Crystal record: KTlCl2 (R3m)

The starting structure is a calculated one from the Alexandria database (agm005122876).

Our DFT code relaxed the cell in HSE06, with our DFT code's soft PAW datasets, plane waves to 420 eV, Gaussian smearing of 0.02 eV. That geometry also served for r2SCAN+SOC (our DFT code). A copy was also relaxed with r2SCAN (our DFT code) and the machine-learned potential SevenNet-l3i5.

Computing times, on virtual CPUs of a shared AMD EPYC server
Method | k-points | One run
HSE06 (our DFT code) | 8×8×8 | 34 s on 6 CPUs
r2SCAN (our DFT code) | 8×8×8 | 34 s on 1 CPU
mBEEF (VASP) | 8×8×8 | not given
r2SCAN+SOC (our DFT code) | 8×8×8 | 64 s on 1 CPU
SevenNet-l3i5 | n/a | under 1 s on 1 CPU
One run is the wall time to compute the 4-atom cell from scratch, at fixed geometry with those k-points, plus any analysis of its bands, orbitals and charges, which differs between methods.

Band gap (eV): HSE06 gives 4.87, r2SCAN gives 4.23, r2SCAN+SOC gives 3.97
Formation energy (eV/atom): HSE06 gives −1.558, r2SCAN gives −1.686, SevenNet-l3i5 gives −1.520
Volume per atom (Å³): HSE06 gives 33.18, r2SCAN gives 32.09, SevenNet-l3i5 gives 33.73
Bulk modulus (GPa): SevenNet-l3i5 gives 17
Harmonic-mean electron mass (m_e): r2SCAN gives 1.282
Shear modulus (GPa): SevenNet-l3i5 gives 6

In HSE06 the gap is nearly direct. PBEsol in our DFT code disagrees on the harmonic-mean electron mass, giving 0.436 m_e. All-electron LDA in the program FLEUR disagrees on the harmonic-mean electron mass, giving 0.438 m_e.

At 0 K, PBEsol in our DFT code finds no imaginary vibration at the zone centre.

{"space_group": "R3m (No. 160, hexagonal axes)", "abc_angstrom": [4.44, 4.44, 23.321], "angles": [90, 90, 120], "sites": [["Cl", "3a", 0, 0, 0.5863], ["Cl", "3a", 0, 0, 0.4125], ["K", "3a", 0, 0, 0.9999], ["Tl", "3a", 0, 0, 0.8317]]}

K has 6 Cl at 3.16 to 3.18 Å; Tl has 6 Cl at 3.25 to 3.28 Å.